Relaxed structures: Rh5Sn3

In Rh5Sn3, one Rh atom in 20 (next to 6 Rh and 6 Sn) was replaced by Ru, Ag or Pt. All runs used one cell of 32 atoms, in which the atoms and the lattice relaxed.

Ru substituting for Rh (next to 6 Rh and 6 Sn) in Rh5Sn3 (Cmmm), 1 in 20, relaxed in r2SCAN:
{"group": "C2/m", "cell": {"a": 14.618, "b": 8.286, "c": 11.151, "beta": 130.85}, "sites": [["Rh", "2a", 0, 0, 0], ["Rh", "2b", 0, 0.5, 0], ["Rh", "2c", 0, 0, 0.5], ["Rh", "4i", 0.2469, 0.5, 0.7481], ["Rh", "4i", 0.2491, 0, 0.5001], ["Rh", "4i", 0.2494, 0, 0.0001], ["Rh", "4i", 0.25, 0, 0.751], ["Rh", "8j", 0.1081, 0.2493, 0.7508], ["Rh", "8j", 0.1095, 0.2501, 0.2506], ["Ru", "2d", 0, 0.5, 0.5], ["Sn", "4i", 0.0004, 0.5, 0.2507], ["Sn", "4i", 0.0007, 0, 0.2497], ["Sn", "8j", 0.1443, 0.25, 0.5399], ["Sn", "8j", 0.1455, 0.25, 0.0405]]}

Ru substituting for Rh (next to 6 Rh and 6 Sn) in Rh5Sn3 (Cmmm), 1 in 20, relaxed in PBEsol:
{"group": "C2/m", "cell": {"a": 14.551, "b": 8.256, "c": 11.093, "beta": 130.89}, "sites": [["Rh", "2b", 0, 0.5, 0], ["Rh", "2c", 0, 0, 0.5], ["Rh", "2d", 0, 0.5, 0.5], ["Rh", "4i", 0.247, 0, 0.2484], ["Rh", "4i", 0.2493, 0.5, 0], ["Rh", "4i", 0.2494, 0.5, 0.5], ["Rh", "4i", 0.25, 0, 0.7491], ["Rh", "8j", 0.1086, 0.2508, 0.2509], ["Rh", "8j", 0.1097, 0.2499, 0.7504], ["Ru", "2a", 0, 0, 0], ["Sn", "4i", 0.0004, 0, 0.7506], ["Sn", "4i", 0.0007, 0.5, 0.7499], ["Sn", "8j", 0.144, 0.2501, 0.0392], ["Sn", "8j", 0.145, 0.2501, 0.5396]]}

Ru substituting for Rh (next to 6 Rh and 6 Sn) in Rh5Sn3 (Cmmm), 1 in 20, relaxed in HSE06:
{"group": "C2/m", "cell": {"a": 14.575, "b": 8.239, "c": 11.106, "beta": 130.86}, "sites": [["Rh", "2a", 0, 0, 0], ["Rh", "2b", 0, 0.5, 0], ["Rh", "2c", 0, 0, 0.5], ["Rh", "4i", 0.2466, 0.5, 0.7471], ["Rh", "4i", 0.249, 0, 0.5003], ["Rh", "4i", 0.2495, 0, 0.0004], ["Rh", "4i", 0.2498, 0, 0.7508], ["Rh", "8j", 0.1078, 0.2497, 0.7498], ["Rh", "8j", 0.1102, 0.2497, 0.2517], ["Ru", "2d", 0, 0.5, 0.5], ["Sn", "4i", 0.0001, 0, 0.7512], ["Sn", "4i", 0.0004, 0.5, 0.2502], ["Sn", "8j", 0.1441, 0.2501, 0.5399], ["Sn", "8j", 0.1463, 0.2499, 0.0419]]}

Ag substituting for Rh (next to 6 Rh and 6 Sn) in Rh5Sn3 (Cmmm), 1 in 20, relaxed in r2SCAN:
{"group": "C2/m", "cell": {"a": 14.727, "b": 8.322, "c": 11.167, "beta": 131.07}, "sites": [["Ag", "2c", 0, 0, 0.5], ["Rh", "2a", 0, 0, 0], ["Rh", "2b", 0, 0.5, 0], ["Rh", "2d", 0, 0.5, 0.5], ["Rh", "4i", 0.0021, 0.5, 0.7534], ["Rh", "4i", 0.0022, 0, 0.253], ["Rh", "4i", 0.2476, 0, 0.5023], ["Rh", "4i", 0.2489, 0, 0.9979], ["Rh", "8j", 0.1426, 0.2491, 0.7476], ["Rh", "8j", 0.143, 0.2485, 0.2498], ["Sn", "4i", 0.243, 0.5, 0.2418], ["Sn", "4i", 0.2498, 0, 0.2485], ["Sn", "8j", 0.1038, 0.2478, 0.9564], ["Sn", "8j", 0.1066, 0.2583, 0.4571]]}

Ag substituting for Rh (next to 6 Rh and 6 Sn) in Rh5Sn3 (Cmmm), 1 in 20, relaxed in PBEsol:
{"group": "C2/m", "cell": {"a": 14.659, "b": 8.288, "c": 11.104, "beta": 131.11}, "sites": [["Ag", "2c", 0, 0, 0.5], ["Rh", "2a", 0, 0, 0], ["Rh", "2b", 0, 0.5, 0], ["Rh", "2d", 0, 0.5, 0.5], ["Rh", "4i", 0.0019, 0.5, 0.753], ["Rh", "4i", 0.0022, 0, 0.2528], ["Rh", "4i", 0.2478, 0, 0.5021], ["Rh", "4i", 0.2489, 0, 0.998], ["Rh", "8j", 0.1421, 0.2491, 0.7476], ["Rh", "8j", 0.1426, 0.2485, 0.2498], ["Sn", "4i", 0.2435, 0.5, 0.2426], ["Sn", "4i", 0.2499, 0, 0.2485], ["Sn", "8j", 0.1042, 0.2481, 0.9574], ["Sn", "8j", 0.1069, 0.2576, 0.4582]]}

Ag substituting for Rh (next to 6 Rh and 6 Sn) in Rh5Sn3 (Cmmm), 1 in 20, relaxed in HSE06:
{"group": "C2/m", "cell": {"a": 14.656, "b": 8.281, "c": 11.145, "beta": 131.11}, "sites": [["Ag", "2c", 0, 0, 0.5], ["Rh", "2a", 0, 0, 0], ["Rh", "2b", 0, 0.5, 0], ["Rh", "2d", 0, 0.5, 0.5], ["Rh", "4i", 0.0018, 0, 0.2536], ["Rh", "4i", 0.0026, 0.5, 0.754], ["Rh", "4i", 0.2475, 0, 0.5021], ["Rh", "4i", 0.2484, 0, 0.9969], ["Rh", "8j", 0.1434, 0.2491, 0.2511], ["Rh", "8j", 0.1434, 0.2499, 0.7484], ["Sn", "4i", 0.2428, 0.5, 0.2414], ["Sn", "4i", 0.249, 0, 0.248], ["Sn", "8j", 0.1033, 0.2473, 0.9552], ["Sn", "8j", 0.106, 0.2588, 0.4563]]}

Pt substituting for Rh (next to 6 Rh and 6 Sn) in Rh5Sn3 (Cmmm), 1 in 20, relaxed in r2SCAN:
{"group": "C2/m", "cell": {"a": 14.722, "b": 8.286, "c": 11.166, "beta": 131.13}, "sites": [["Pt", "2c", 0, 0, 0.5], ["Rh", "2a", 0, 0, 0], ["Rh", "2b", 0, 0.5, 0], ["Rh", "2d", 0, 0.5, 0.5], ["Rh", "4i", 0.0003, 0.5, 0.7508], ["Rh", "4i", 0.0009, 0, 0.251], ["Rh", "4i", 0.2491, 0, 0.5004], ["Rh", "4i", 0.2497, 0.5, 0.0001], ["Rh", "8j", 0.1419, 0.2486, 0.7487], ["Rh", "8j", 0.1428, 0.2488, 0.2498], ["Sn", "4i", 0.2466, 0.5, 0.2469], ["Sn", "4i", 0.2494, 0.5, 0.7508], ["Sn", "8j", 0.1039, 0.2492, 0.9577], ["Sn", "8j", 0.1058, 0.2533, 0.4583]]}

Pt substituting for Rh (next to 6 Rh and 6 Sn) in Rh5Sn3 (Cmmm), 1 in 20, relaxed in PBEsol:
{"group": "C2/m", "cell": {"a": 14.656, "b": 8.256, "c": 11.106, "beta": 131.16}, "sites": [["Pt", "2a", 0, 0, 0], ["Rh", "2b", 0, 0.5, 0], ["Rh", "2c", 0, 0, 0.5], ["Rh", "2d", 0, 0.5, 0.5], ["Rh", "4i", 0.0004, 0.5, 0.2508], ["Rh", "4i", 0.001, 0, 0.7511], ["Rh", "4i", 0.2491, 0, 0.0003], ["Rh", "4i", 0.2498, 0.5, 0.5002], ["Rh", "8j", 0.1413, 0.2484, 0.2484], ["Rh", "8j", 0.1422, 0.2486, 0.7496], ["Sn", "4i", 0.2465, 0.5, 0.7469], ["Sn", "4i", 0.2494, 0.5, 0.2509], ["Sn", "8j", 0.1044, 0.2492, 0.4586], ["Sn", "8j", 0.1063, 0.2534, 0.9593]]}

Pt substituting for Rh (next to 6 Rh and 6 Sn) in Rh5Sn3 (Cmmm), 1 in 20, relaxed in HSE06:
{"group": "C2/m", "cell": {"a": 14.671, "b": 8.243, "c": 11.131, "beta": 131.18}, "sites": [["Pt", "2c", 0, 0, 0.5], ["Rh", "2a", 0, 0, 0], ["Rh", "2b", 0, 0.5, 0], ["Rh", "2d", 0, 0.5, 0.5], ["Rh", "4i", 0.0005, 0.5, 0.7511], ["Rh", "4i", 0.0006, 0, 0.2505], ["Rh", "4i", 0.2491, 0, 0.5004], ["Rh", "4i", 0.2497, 0.5, 0.9999], ["Rh", "8j", 0.1424, 0.249, 0.7494], ["Rh", "8j", 0.1428, 0.2493, 0.2498], ["Sn", "4i", 0.2468, 0.5, 0.2468], ["Sn", "4i", 0.2496, 0.5, 0.7504], ["Sn", "8j", 0.1036, 0.2491, 0.957], ["Sn", "8j", 0.1052, 0.2534, 0.4571]]}
